Relaxed structures: NbVMo2

Films of NbVMo2 with (110) faces were cut to different thicknesses. Each has the bulk's composition, and bare surfaces. The in-plane lattice was held at the bulk's, and all atoms relaxed.

NbVMo2 (Fm-3m), relaxed in PBEsol:
{"group": "Fm-3m", "cell": {"a": 6.237}, "sites": [["Mo", "8c", 0.25, 0.25, 0.25], ["Nb", "4a", 0, 0, 0], ["V", "4b", 0, 0, 0.5]]}

The (110) surface of NbVMo2 (Fm-3m), 4.4 Å film, relaxed in r2SCAN:
8
Lattice="4.4424 0 0 0 6.2825 0 0 0 15.2053" pbc="T T F"
Nb 2.221 3.141 6.392
Mo 0 1.5 6.594
Mo 0 4.782 6.594
V 2.221 0 6.775
V 0 3.141 8.43
Mo 2.221 1.641 8.611
Mo 2.221 4.641 8.611
Nb 0 0 8.813

The (110) surface of NbVMo2 (Fm-3m), 4.4 Å film, relaxed in PBEsol:
8
Lattice="4.4106 0 0 0 6.2375 0 0 0 15.2053" pbc="T T F"
Nb 2.205 3.119 6.404
Mo 0 1.484 6.607
Mo 0 4.754 6.607
V 2.205 0 6.775
V 0 3.119 8.43
Mo 2.205 1.635 8.599
Mo 2.205 4.603 8.599
Nb 0 0 8.801

The (110) surface of NbVMo2 (Fm-3m), 6.6 Å film, relaxed in r2SCAN:
12
Lattice="4.4424 0 0 0 6.2825 0 0 0 17.4107" pbc="T T F"
Mo 0 1.548 6.516
Nb 2.221 3.141 6.478
Mo 0 4.734 6.516
V 2.221 0 6.616
Nb 0 0 8.705
Mo 2.221 1.589 8.705
V 0 3.141 8.705
Mo 2.221 4.694 8.705
V 2.221 0 10.794
Mo 0 1.548 10.895
Nb 2.221 3.141 10.933
Mo 0 4.734 10.895

The (110) surface of NbVMo2 (Fm-3m), 6.6 Å film, relaxed in PBEsol:
12
Lattice="4.4106 0 0 0 6.2375 0 0 0 17.4107" pbc="T T F"
Mo 0 1.54 6.538
Nb 2.205 3.119 6.497
Mo 0 4.697 6.538
V 2.205 0 6.627
Nb 0 0 8.705
Mo 2.205 1.575 8.705
V 0 3.119 8.705
Mo 2.205 4.662 8.705
V 2.205 0 10.784
Mo 0 1.54 10.872
Nb 2.205 3.119 10.913
Mo 0 4.697 10.872

The (110) surface of NbVMo2 (Fm-3m), 8.8 Å film, relaxed in r2SCAN:
16
Lattice="4.4424 0 0 0 6.2825 0 0 0 19.616" pbc="T T F"
Mo 0 1.554 6.523
Nb 2.221 3.141 6.471
Mo 0 4.729 6.523
V 2.221 0 6.66
V 0 3.141 8.632
Nb 0 0 8.73
Mo 2.221 1.577 8.679
Mo 2.221 4.706 8.679
Mo 0 1.565 10.937
Nb 2.221 3.141 10.886
Mo 0 4.718 10.937
V 2.221 0 10.984
V 0 3.141 12.956
Nb 0 0 13.145
Mo 2.221 1.587 13.093
Mo 2.221 4.695 13.093

The (110) surface of NbVMo2 (Fm-3m), 8.8 Å film, relaxed in PBEsol:
16
Lattice="4.4106 0 0 0 6.2375 0 0 0 19.616" pbc="T T F"
Nb 2.205 3.119 6.493
Mo 0 1.543 6.553
Mo 0 4.695 6.553
V 2.205 0 6.675
V 0 3.119 8.64
Nb 0 0 8.74
Mo 2.205 1.565 8.687
Mo 2.205 4.673 8.687
Mo 0 1.554 10.929
Nb 2.205 3.119 10.876
Mo 0 4.683 10.929
V 2.205 0 10.976
V 0 3.119 12.941
Nb 0 0 13.123
Mo 2.205 1.576 13.063
Mo 2.205 4.661 13.063
